Relaxed structures: Mg4La2PdAu

One point defect at a time was put into Mg4La2PdAu: La-on-Mg antisite (next to 1 Au, 5 La, 4 Mg and 2 Pd); Mg vacancy (next to 2 Au, 5 La, 4 Mg and 1 Pd); N interstitial. The perfect cell has 32 atoms. Its lattice was held, and the atoms relaxed.

Mg4La2PdAu (Amm2), relaxed in r2SCAN:
{"group": "Amm2", "cell": {"a": 8.266, "b": 4.471, "c": 10.508}, "sites": [["Au", "2b", 0.5, 0, 0.1714], ["La", "2a", 0, 0, 0.9976], ["La", "2b", 0.5, 0, 0.8827], ["Mg", "4c", 0.1919, 0, 0.2875], ["Mg", "4c", 0.3014, 0, 0.5948], ["Pd", "2a", 0, 0, 0.7185]]}

Mg4La2PdAu (Amm2), relaxed in PBEsol:
{"group": "Amm2", "cell": {"a": 8.198, "b": 4.415, "c": 10.399}, "sites": [["Au", "2b", 0.5, 0, 0.1704], ["La", "2a", 0, 0, 0.9997], ["La", "2b", 0.5, 0, 0.8811], ["Mg", "4c", 0.1919, 0, 0.2901], ["Mg", "4c", 0.3008, 0, 0.5926], ["Pd", "2a", 0, 0, 0.7183]]}

A neutral La-on-Mg antisite (next to 1 Au, 5 La, 4 Mg and 2 Pd) in Mg4La2PdAu (Amm2), 32-atom cell, relaxed in r2SCAN:
32
Lattice="0 -8.9416 0 8.2656 -4.4708 0 0 0 10.5077" pbc="T T T"
La 0.031 -4.471 0.023
La 8.234 -4.471 0.082
La 4.134 -8.942 1.197
La 4.201 -4.471 1.287
Mg 6.707 -11.156 2.225
Mg 1.612 -6.698 2.217
Mg 6.707 -6.727 2.225
Mg 1.612 -2.244 2.217
Pd 0.011 -8.942 2.962
Pd 0.012 -4.471 2.972
Au 4.172 -11.182 3.434
Au 4.172 -6.701 3.434
Mg 2.502 -8.942 4.175
Mg 2.524 -4.471 4.247
Mg 5.744 -8.942 4.251
Mg 5.827 -4.471 4.275
La 8.24 -11.084 5.214
La 8.24 -6.799 5.214
La 4.132 -6.677 6.454
La 4.132 -2.265 6.454
La 1.473 -8.942 7.407
Mg 6.636 -8.942 7.454
Mg 1.601 -4.471 7.485
Mg 6.534 -4.471 7.489
Pd 8.225 -11.103 8.275
Pd 8.225 -6.781 8.275
Au 4.192 -8.942 8.718
Au 4.113 -4.471 8.761
Mg 5.761 -11.181 9.522
Mg 5.761 -6.703 9.522
Mg 2.525 -6.639 9.597
Mg 2.525 -2.303 9.597

A neutral La-on-Mg antisite (next to 1 Au, 5 La, 4 Mg and 2 Pd) in Mg4La2PdAu (Amm2), 32-atom cell, relaxed in PBEsol:
32
Lattice="0 -8.8297 0 8.1984 -4.4148 0 0 0 10.3985" pbc="T T T"
La 0.027 -4.415 0.005
La 8.162 -4.415 0.053
La 4.103 -8.83 1.209
La 4.158 -4.415 1.277
Mg 6.651 -11.02 2.18
Mg 1.593 -6.614 2.169
Mg 6.651 -6.639 2.18
Mg 1.593 -2.216 2.169
Pd 0.015 -8.83 2.938
Pd 0.01 -4.415 2.945
Au 4.135 -11.045 3.408
Au 4.135 -6.614 3.408
Mg 2.486 -8.83 4.143
Mg 5.708 -8.83 4.235
Mg 2.498 -4.415 4.222
Mg 5.779 -4.415 4.25
La 8.181 -10.954 5.148
La 8.181 -6.706 5.148
La 4.097 -6.595 6.407
La 4.097 -2.235 6.407
La 1.468 -8.83 7.298
Mg 6.586 -8.83 7.355
Mg 1.586 -4.415 7.387
Mg 6.498 -4.415 7.388
Pd 8.163 -10.972 8.189
Pd 8.163 -6.688 8.189
Au 4.144 -8.83 8.642
Au 4.083 -4.415 8.674
Mg 5.718 -11.038 9.447
Mg 5.718 -6.621 9.447
Mg 2.493 -6.572 9.505
Mg 2.493 -2.258 9.505

A neutral Mg vacancy (next to 2 Au, 5 La, 4 Mg and 1 Pd) in Mg4La2PdAu (Amm2), 32-atom cell, relaxed in r2SCAN:
31
Lattice="0 -8.9416 0 8.2656 -4.4708 0 0 0 10.5077" pbc="T T T"
La 0.017 -4.471 0.013
La 8.208 -4.471 0.04
La 4.1 -4.471 1.24
La 4.086 -8.942 1.309
Mg 6.696 -11.147 2.227
Mg 6.696 -6.737 2.227
Mg 1.617 -6.759 2.266
Mg 1.617 -2.183 2.266
Pd 0.047 -4.471 2.94
Pd 8.196 -4.471 2.906
Au 4.183 -6.665 3.447
Au 4.183 -2.276 3.447
Mg 5.833 -8.942 4.258
Mg 2.491 -4.471 4.256
Mg 5.787 -4.471 4.279
La 0.043 -6.761 5.254
La 0.043 -2.181 5.254
La 4.107 -11.149 6.46
La 4.107 -6.734 6.46
Mg 6.679 -8.942 7.444
Mg 1.588 -4.471 7.461
Mg 6.649 -4.471 7.477
Mg 1.558 -8.942 7.599
Pd 8.26 -11.172 8.196
Pd 8.26 -6.711 8.196
Au 4.117 -8.942 8.712
Au 4.12 -4.471 8.691
Mg 5.752 -11.159 9.501
Mg 2.486 -6.712 9.527
Mg 5.752 -6.724 9.501
Mg 2.486 -2.23 9.527

A neutral Mg vacancy (next to 2 Au, 5 La, 4 Mg and 1 Pd) in Mg4La2PdAu (Amm2), 32-atom cell, relaxed in PBEsol:
31
Lattice="0 -8.8297 0 8.1984 -4.4148 0 0 0 10.3985" pbc="T T T"
La 8.15 -4.415 0.013
La 4.067 -4.415 1.245
La 4.064 -8.83 1.301
Mg 6.636 -11.01 2.179
Mg 1.601 -6.682 2.223
Mg 6.636 -6.65 2.179
Mg 1.601 -2.147 2.223
Pd 0.042 -4.415 2.918
Pd 8.128 -4.415 2.887
Au 4.136 -6.596 3.424
Au 4.136 -2.234 3.424
Mg 5.774 -8.83 4.236
Mg 2.468 -4.415 4.232
Mg 5.735 -4.415 4.255
La 0.045 -6.674 5.177
La 0.045 -2.156 5.177
La 4.074 -11.012 6.412
La 4.074 -6.648 6.412
Mg 6.63 -8.83 7.349
Mg 1.574 -4.415 7.364
Mg 6.599 -4.415 7.374
Mg 1.552 -8.83 7.474
Pd 8.196 -11.036 8.113
Pd 8.196 -6.623 8.113
Au 4.088 -8.83 8.631
Au 4.088 -4.415 8.612
Mg 5.716 -11.023 9.426
Mg 2.462 -6.627 9.449
Mg 5.716 -6.636 9.426
Mg 2.462 -2.203 9.449
La 0.018 -4.415 10.397

A neutral N interstitial in Mg4La2PdAu (Amm2), 32-atom cell, relaxed in r2SCAN:
33
Lattice="0 -8.9416 0 8.2656 -4.4708 0 0 0 10.5077" pbc="T T T"
La 8.027 -8.618 0.049
La 8.027 -4.824 0.049
N 6.321 -6.721 0.533
La 4.419 -8.691 1.093
La 4.419 -4.752 1.093
Mg 6.729 -11.192 2.13
Mg 1.597 -6.721 2.082
Mg 1.734 -2.251 2.185
Mg 6.791 -6.721 2.494
Pd 0.041 -8.94 2.945
Pd 0.041 -4.502 2.945
Au 4.217 -11.192 3.309
Au 4.12 -6.721 3.466
Mg 2.555 -8.982 4.126
Mg 2.555 -4.461 4.126
Mg 5.808 -9.017 4.235
Mg 5.808 -4.426 4.235
La 0.067 -6.721 5.18
La 0.088 -2.251 5.279
La 4.067 -6.721 6.399
La 4.107 -2.251 6.408
Mg 6.682 -9.021 7.371
Mg 6.682 -4.422 7.371
Mg 1.565 -8.938 7.493
Mg 1.565 -4.505 7.493
Pd 8.257 -11.192 8.129
Pd 0.029 -2.251 8.062
Au 4.128 -8.965 8.612
Au 4.128 -4.478 8.612
Mg 5.705 -6.721 9.123
Mg 5.814 -11.192 9.458
Mg 2.377 -6.721 9.462
Mg 2.553 -2.251 9.509

A neutral N interstitial in Mg4La2PdAu (Amm2), 32-atom cell, relaxed in PBEsol:
33
Lattice="0 -8.8297 0 8.1984 -4.4148 0 0 0 10.3985" pbc="T T T"
La 7.951 -8.513 0.031
La 7.951 -4.762 0.031
N 6.251 -6.637 0.531
La 4.409 -8.568 1.09
La 4.409 -4.706 1.09
Mg 1.587 -6.637 2.039
Mg 6.681 -11.052 2.089
Mg 1.71 -2.223 2.134
Mg 6.745 -6.637 2.484
Pd 0.039 -8.824 2.924
Pd 0.039 -4.451 2.924
Au 4.183 -11.052 3.271
Au 4.084 -6.637 3.438
Mg 2.527 -8.874 4.103
Mg 2.527 -4.401 4.103
Mg 5.764 -8.903 4.216
Mg 5.764 -4.372 4.216
La 0.075 -6.637 5.113
La 0.1 -2.223 5.217
La 4.014 -6.637 6.338
La 4.063 -2.223 6.348
Mg 6.629 -8.909 7.27
Mg 6.629 -4.366 7.27
Mg 1.554 -8.825 7.391
Mg 1.554 -4.45 7.391
Pd 0.036 -2.223 7.988
Pd 8.19 -11.052 8.052
Au 4.094 -8.858 8.521
Au 4.094 -4.417 8.521
Mg 5.656 -6.637 9.011
Mg 5.766 -11.052 9.373
Mg 2.36 -6.637 9.388
Mg 2.524 -2.223 9.434
